Relaxed structures: Mg2Zn3O5

In Mg2Zn3O5, one Zn atom in 9 (site 1 of 2) was replaced by Al or Mn. All runs used one cell of 30 atoms, in which the atoms and the lattice relaxed.

Mg2Zn3O5 (Cm), relaxed in r2SCAN (VASP):
{"group": "Cm", "cell": {"a": 5.562, "b": 16.155, "c": 3.237, "beta": 125.59}, "sites": [["Mg", "4b", 0.4984, 0.3998, 0.9983], ["O", "2a", 0.2448, 0, 0.2435], ["O", "4b", 0.2492, 0.1992, 0.25], ["O", "4b", 0.2541, 0.4003, 0.2541], ["Zn", "2a", 0.498, 0, 0.996], ["Zn", "4b", 0.002, 0.3002, 0.0028]]}

Mg2Zn3O5 (started in Cm), relaxed in PBEsol (VASP) (doubtful: it relaxed to a cell whose proportions differ from the given one's by over 8%):
{"group": "Imm2", "cell": {"a": 3.243, "b": 16.174, "c": 4.517}, "sites": [["Mg", "4d", 0, 0.1004, 0.0018], ["O", "2a", 0, 0, 0.7544], ["O", "4d", 0, 0.1997, 0.7496], ["O", "4d", 0, 0.4003, 0.7474], ["Zn", "2b", 0, 0.5, 0.0023], ["Zn", "4d", 0, 0.3002, 0.9978]]}

Al substituting for Zn (site 1 of 2) in Mg2Zn3O5 (Cm), 1 in 9, relaxed in r2SCAN (VASP):
30
Lattice="-3.2325 0 4.5333 6.467 0 4.5346 1.6163 8.0765 -2.2666" pbc="T T T"
Zn 0.017 4.841 -0.007
O 1.609 1.589 1.095
O 1.632 4.878 1.151
Zn 1.602 3.227 2.235
Zn -1.599 0 2.277
Zn 1.6 0 2.26
Zn -1.6 3.236 2.26
Zn 4.851 3.248 2.283
Mg 1.619 6.459 2.285
Mg 4.857 6.462 2.279
O 3.393 0 3.329
O 0.012 0 3.439
O 0.015 3.199 3.418
O 3.216 3.208 3.414
O 6.471 3.205 3.399
O -0.007 6.488 3.362
O 6.46 6.479 3.385
O 3.244 6.639 3.467
Mg 3.241 1.615 4.545
Mg 6.454 1.621 4.537
Zn -0.014 4.849 4.501
Zn 3.235 4.828 4.55
Mg 0.003 1.617 4.551
O 1.628 1.438 5.733
O 4.843 1.598 5.651
O 1.6 4.868 5.68
O 4.855 4.872 5.666
Al 1.619 0 6.809
Mg 4.837 6.455 6.803
O 3.07 0 7.863

Al substituting for Zn (site 1 of 2) in Mg2Zn3O5 (Cm), 1 in 9, relaxed in PBEsol (VASP) (doubtful: it relaxed to a cell whose proportions differ from the given one's by over 8%):
30
Lattice="-3.2376 0 4.5376 6.4743 0 4.537 1.6188 8.0748 -2.2688" pbc="T T T"
Zn 0.013 4.84 -0.011
O 1.616 1.591 1.105
O 1.631 4.867 1.142
Zn 1.607 3.228 2.239
Zn -1.604 0 2.28
Zn 1.606 0 2.263
Zn -1.606 3.235 2.258
Zn 4.852 3.239 2.282
Mg 1.62 6.452 2.283
Mg 4.862 6.453 2.28
O 3.391 0 3.334
O 0.012 0 3.435
O 0.012 3.208 3.411
O 3.221 3.221 3.412
O 6.476 3.211 3.393
O -0.003 6.484 3.374
O 6.467 6.477 3.392
O 3.247 6.63 3.47
Mg 3.243 1.621 4.549
Mg 6.464 1.627 4.544
Zn -0.012 4.846 4.508
Mg 0.001 1.622 4.551
Zn 3.233 4.836 4.551
O 1.628 1.444 5.739
O 4.848 1.598 5.661
O 1.602 4.854 5.681
O 4.857 4.864 5.662
Al 1.622 0 6.819
Mg 4.846 6.448 6.813
O 3.081 0 7.874

Mn substituting for Zn (site 1 of 2) in Mg2Zn3O5 (Cm), 1 in 9, spin-polarized, relaxed in r2SCAN (VASP):
30
Lattice="-3.2421 0 4.5417 6.4845 0 4.5419 1.6211 8.0898 -2.2709" pbc="T T T"
Mg 0.007 1.626 0.021
O 1.628 1.618 1.124
O 1.617 4.858 1.127
Zn -1.613 0 2.281
Zn 1.619 0 2.28
Zn 1.628 3.237 2.266
Zn 4.868 3.249 2.263
Mg -1.614 6.464 2.292
Mg 1.613 6.459 2.264
Mg 4.861 6.458 2.28
O 0.001 0 3.43
O -0.004 3.232 3.398
O 3.25 3.221 3.404
O 6.484 3.221 3.413
O 3.234 6.429 3.362
O 0.007 6.472 3.395
O 6.482 6.475 3.39
O 3.205 0 3.464
Mg -0.008 1.631 4.534
Zn 3.246 4.841 4.534
Zn 0.007 4.853 4.537
Zn 6.479 4.855 4.532
Mg 3.24 1.632 4.551
O 1.613 1.661 5.633
O 4.861 1.615 5.661
O 1.629 4.869 5.675
O 4.863 4.869 5.684
Mn 1.616 0 6.814
Zn 4.858 3.235 6.803
O 3.278 0 8.002

Mn substituting for Zn (site 1 of 2) in Mg2Zn3O5 (Cm), 1 in 9, spin-polarized, relaxed in PBEsol (VASP) (doubtful: it relaxed to a cell whose proportions differ from the given one's by over 8%):
30
Lattice="-3.2464 0 4.532 6.4935 0 4.5325 1.6232 8.094 -2.266" pbc="T T T"
Mg 0.006 1.631 0.018
O 1.629 1.618 1.126
O 1.621 4.857 1.124
Zn -1.618 0 2.274
Zn 1.619 0 2.272
Zn 1.626 3.238 2.258
Zn 4.87 3.243 2.259
Mg -1.618 6.463 2.284
Mg 1.619 6.464 2.264
Mg 4.869 6.461 2.275
O 0 0 3.417
O 3.218 0 3.441
O -0.002 3.237 3.39
O 3.249 3.231 3.394
O 6.494 3.231 3.398
O 3.242 6.449 3.372
O 0.006 6.476 3.392
O 6.492 6.479 3.388
Mg -0.004 1.63 4.53
Mg 3.246 1.633 4.541
Zn 0.003 4.856 4.524
Zn 3.247 4.851 4.525
Zn 6.491 4.858 4.522
O 1.619 1.645 5.638
O 4.869 1.615 5.654
O 1.626 4.863 5.66
O 4.87 4.863 5.664
Mn 1.623 0 6.81
Zn 4.868 3.236 6.788
O 3.276 0 7.974
